Orthorhombic SrCd2Hg6 from first principles

SrCd2Hg6 was modelled from SrMg2Zn6 (Immm) by replacing Zn by Hg, then replacing Mg by Cd.

Method
The geometry is from PBEsol (420 eV cutoff) under symmetry constraints. Values from the hybrid HSE06 and r2SCAN follow a separate relaxation.

Computing times, on virtual CPUs of a shared AMD EPYC server
Method | k-points | One run
PBEsol | 8×8×8 | 1.9 min on 1 CPU
r2SCAN | 8×8×8 | 45 s on 2 CPUs
HSE06 | 8×8×8 | 54 s on 16 CPUs
One run is the wall time to compute the 9-atom cell from scratch, at fixed geometry with those k-points, plus any analysis of its bands, orbitals and charges, which differs between methods.

A machine-learned potential finds that this structure, once disturbed, distorts and gains at least 28 meV per atom. HSE06 tends to make a metal's bands too wide and its moments too large, so a GGA is often nearer to measurement. The density of states is a broadened average over interpolated bands, and can be 20% or more from the value at the Fermi level itself.

Structure
The crystal is orthorhombic (Immm). Its primitive cell in extended XYZ format, in Å:
9
Lattice="0 -3.8195 0 -8.3218 0 0 4.1609 1.9098 -6.9855" pbc="T T T"
Cd -4.161 0 -1.886
Cd 0 -1.91 -5.1
Hg -5.602 -1.91 0
Hg -2.719 -1.91 0
Hg 1.461 -1.91 -2.548
Hg -5.622 0 -4.438
Hg -1.461 -1.91 -2.548
Hg -2.7 0 -4.438
Sr 0 0 0

Properties
Property | Method and value
Formation energy (eV/atom) | PBEsol gives −0.196, HSE06 gives −0.187, r2SCAN gives −0.179
Volume per atom (Å³) | PBEsol gives 24.67, HSE06 gives 26.18, r2SCAN gives 25.95
Density of states at E_F (states/eV per atom) | PBEsol gives 0.34, HSE06 gives 0.31, r2SCAN gives 0.34
Highest phonon at Γ (cm⁻¹) | PBEsol gives 119, r2SCAN gives 112

It has no band gap in PBEsol. It has none in HSE06 either. The machine-learned potential SevenNet-l3i5 has no result, as it relaxes the crystal to another structure.

Stability
At 0 K, PBEsol finds no imaginary vibration at the zone centre, though r2SCAN finds a vibration that is very soft or unstable.